Relaxed structures: Nb2AsP

Biaxial strain was applied to Nb2AsP in the (001) plane. Positive strain is tensile. Indices refer to the conventional cell of the ordered crystal (Imm2). On the tetragonal axes of the simpler crystal in which P and As aren't told apart, (001) is of the type {001}. The atoms and the rest of the lattice relaxed, so that the only stress is the imposed one.

Nb2AsP (Imm2), -1% biaxial strain in the (001) plane, relaxed in PBE:
{"group": "Imm2", "cell": {"a": 3.352, "b": 3.399, "c": 11.717}, "sites": [["As", "2a", 0, 0, 0.3333], ["Nb", "2a", 0, 0, 0.745], ["Nb", "2b", 0, 0.5, 0.5042], ["P", "2b", 0, 0.5, 0.0827]]}

Nb2AsP (Imm2), +1% biaxial strain in the (001) plane, relaxed in PBE:
{"group": "Imm2", "cell": {"a": 3.419, "b": 3.467, "c": 11.493}, "sites": [["As", "2a", 0, 0, 0.3322], ["Nb", "2a", 0, 0, 0.746], ["Nb", "2b", 0, 0.5, 0.5051], ["P", "2b", 0, 0.5, 0.082]]}

Nb2AsP (Imm2), +2% biaxial strain in the (001) plane, relaxed in PBE:
{"group": "Imm2", "cell": {"a": 3.453, "b": 3.502, "c": 11.396}, "sites": [["As", "2a", 0, 0, 0.3317], ["Nb", "2a", 0, 0, 0.7464], ["Nb", "2b", 0, 0.5, 0.5054], ["P", "2b", 0, 0.5, 0.0817]]}

Nb2AsP (Imm2), +2% biaxial strain in the (001) plane, other dimensions held, relaxed in PBE:
{"group": "Imm2", "cell": {"a": 3.453, "b": 3.502, "c": 11.602}, "sites": [["As", "2a", 0, 0, 0.3322], ["Nb", "2a", 0, 0, 0.7458], ["Nb", "2b", 0, 0.5, 0.5051], ["P", "2b", 0, 0.5, 0.0822]]}
